Relaxed structures: Zr3TaN2

One point defect at a time was put into Zr3TaN2: N vacancy (next to 1 Ta and 5 Zr); O interstitial. The perfect cell has 24 atoms. Its lattice was held, and the atoms relaxed.

Zr3TaN2 (Cmcm), relaxed in r2SCAN+D3(BJ):
{"group": "Cmcm", "cell": {"a": 7.649, "b": 7.366, "c": 6.465}, "sites": [["N", "4a", 0, 0, 0], ["N", "4c", 0, 0.4886, 0.25], ["Ta", "4c", 0, 0.1999, 0.25], ["Zr", "4c", 0, 0.2087, 0.75], ["Zr", "8e", 0.2069, 0.5, 0]]}

A neutral N vacancy (next to 1 Ta and 5 Zr) in Zr3TaN2 (Cmcm), 24-atom cell, relaxed in r2SCAN:
{"group": "Imm2", "cell": {"a": 7.682, "b": 12.974, "c": 7.393}, "sites": [["N", "2b", 0, 0.5, 0.5117], ["N", "4d", 0, 0.1252, 0.9993], ["N", "4d", 0, 0.2521, 0.4878], ["N", "4d", 0, 0.3759, 0.9994], ["Ta", "2a", 0, 0, 0.7979], ["Ta", "2b", 0, 0.5, 0.8018], ["Ta", "4d", 0, 0.25, 0.2009], ["Zr", "2a", 0, 0, 0.2085], ["Zr", "2b", 0, 0.5, 0.2079], ["Zr", "4d", 0, 0.249, 0.7903], ["Zr", "8e", 0.2078, 0.3761, 0.5013], ["Zr", "8e", 0.2099, 0.1292, 0.5]]}

A neutral N vacancy (next to 1 Ta and 5 Zr) in Zr3TaN2 (Cmcm), 24-atom cell, relaxed in PBEsol:
{"group": "Imm2", "cell": {"a": 7.622, "b": 12.867, "c": 7.347}, "sites": [["N", "2b", 0, 0.5, 0.4881], ["N", "4d", 0, 0.1249, 0.0005], ["N", "4d", 0, 0.2519, 0.5121], ["N", "4d", 0, 0.3755, 0.0005], ["Ta", "2a", 0, 0, 0.2024], ["Ta", "2b", 0, 0.5, 0.1977], ["Ta", "4d", 0, 0.25, 0.7995], ["Zr", "2a", 0, 0, 0.7906], ["Zr", "2b", 0, 0.5, 0.7916], ["Zr", "4d", 0, 0.249, 0.2102], ["Zr", "8e", 0.2074, 0.376, 0.4989], ["Zr", "8e", 0.2098, 0.1288, 0.5]]}

A neutral N vacancy (next to 1 Ta and 5 Zr) in Zr3TaN2 (Cmcm), 24-atom cell, relaxed in r2SCAN+D3(BJ):
{"group": "Imm2", "cell": {"a": 7.649, "b": 12.93, "c": 7.366}, "sites": [["N", "2b", 0, 0.5, 0.4884], ["N", "4d", 0, 0.125, 0.0007], ["N", "4d", 0, 0.2522, 0.5121], ["N", "4d", 0, 0.3759, 0.0005], ["Ta", "2a", 0, 0, 0.2033], ["Ta", "2b", 0, 0.5, 0.1984], ["Ta", "4d", 0, 0.2501, 0.799], ["Zr", "2a", 0, 0, 0.7906], ["Zr", "2b", 0, 0.5, 0.7919], ["Zr", "4d", 0, 0.249, 0.2099], ["Zr", "8e", 0.2079, 0.3761, 0.4987], ["Zr", "8e", 0.2097, 0.129, 0.4999]]}

A neutral O interstitial in Zr3TaN2 (Cmcm), 24-atom cell, relaxed in r2SCAN:
25
Lattice="0 7.3928 0 7.6816 0 0 -3.8408 -3.6964 -6.4872" pbc="T T T"
Zr 3.623 -2.161 -4.884
Ta 0.149 -1.472 -4.878
N 3.85 0.084 -4.898
Zr -0.218 1.536 -4.905
Ta 3.99 2.225 -4.911
N 0.009 3.781 -4.891
Zr 5.437 -0.158 -3.281
N 0.025 0.023 -3.257
Zr 2.278 0.186 -3.264
Zr 1.574 3.507 -3.256
N 3.821 3.676 -3.265
Zr -1.597 3.858 -3.281
N 3.859 -0.116 -1.651
Ta -0.234 1.509 -1.651
O 1.915 1.827 -1.651
Zr 4.104 2.133 -1.651
N -0.037 3.646 -1.651
Ta 3.719 5.175 -1.651
Zr 0.201 5.854 -1.651
N 0.025 0.023 -0.045
Zr 2.278 0.186 -0.038
Zr 1.574 3.507 -0.046
N 3.821 3.676 -0.036
Zr 6.084 3.858 -0.021
Zr 5.437 7.235 -0.021

A neutral O interstitial in Zr3TaN2 (Cmcm), 24-atom cell, relaxed in PBEsol:
25
Lattice="0 7.3468 0 7.622 0 0 -3.811 -3.6734 -6.4334" pbc="T T T"
N 3.821 0.083 -4.856
Zr -0.224 1.53 -4.866
Ta 3.97 2.215 -4.872
N 0.01 3.756 -4.851
Zr 3.587 -2.144 -4.842
Ta 0.159 -1.458 -4.836
Zr 5.389 -0.161 -3.254
Zr -1.581 3.84 -3.258
N 0.018 0.016 -3.238
Zr 2.26 0.193 -3.234
Zr 1.559 3.48 -3.226
N 3.795 3.657 -3.243
N 3.83 -0.112 -1.637
Ta -0.223 1.483 -1.637
O 1.904 1.82 -1.637
Zr 4.072 2.125 -1.637
N -0.044 3.617 -1.637
Ta 3.686 5.137 -1.637
Zr 0.202 5.814 -1.637
N 0.018 0.016 -0.036
Zr 2.26 0.193 -0.041
Zr 1.559 3.48 -0.049
N 3.795 3.657 -0.032
Zr 6.041 3.84 -0.017
Zr 5.389 7.185 -0.02

A neutral O interstitial in Zr3TaN2 (Cmcm), 24-atom cell, relaxed in r2SCAN+D3(BJ):
25
Lattice="0 7.3663 0 7.6489 0 0 -3.8245 -3.6831 -6.4648" pbc="T T T"
Zr 3.603 -2.151 -4.867
Ta 0.153 -1.467 -4.861
N 3.834 0.083 -4.881
Zr -0.222 1.532 -4.888
Ta 3.977 2.216 -4.894
N 0.01 3.766 -4.874
Zr 5.414 -0.162 -3.27
Zr 2.268 0.188 -3.253
N 3.804 3.663 -3.254
Zr -1.591 3.849 -3.27
N 0.024 0.023 -3.246
Zr 1.567 3.492 -3.245
N 3.843 -0.115 -1.645
Ta -0.238 1.504 -1.645
O 1.907 1.821 -1.645
Zr 4.093 2.124 -1.645
N -0.038 3.634 -1.645
Ta 3.699 5.157 -1.645
Zr 0.206 5.832 -1.645
N 0.024 0.023 -0.044
Zr 2.268 0.188 -0.037
Zr 1.567 3.492 -0.046
N 3.804 3.663 -0.036
Zr 6.057 3.849 -0.02
Zr 5.414 7.204 -0.021
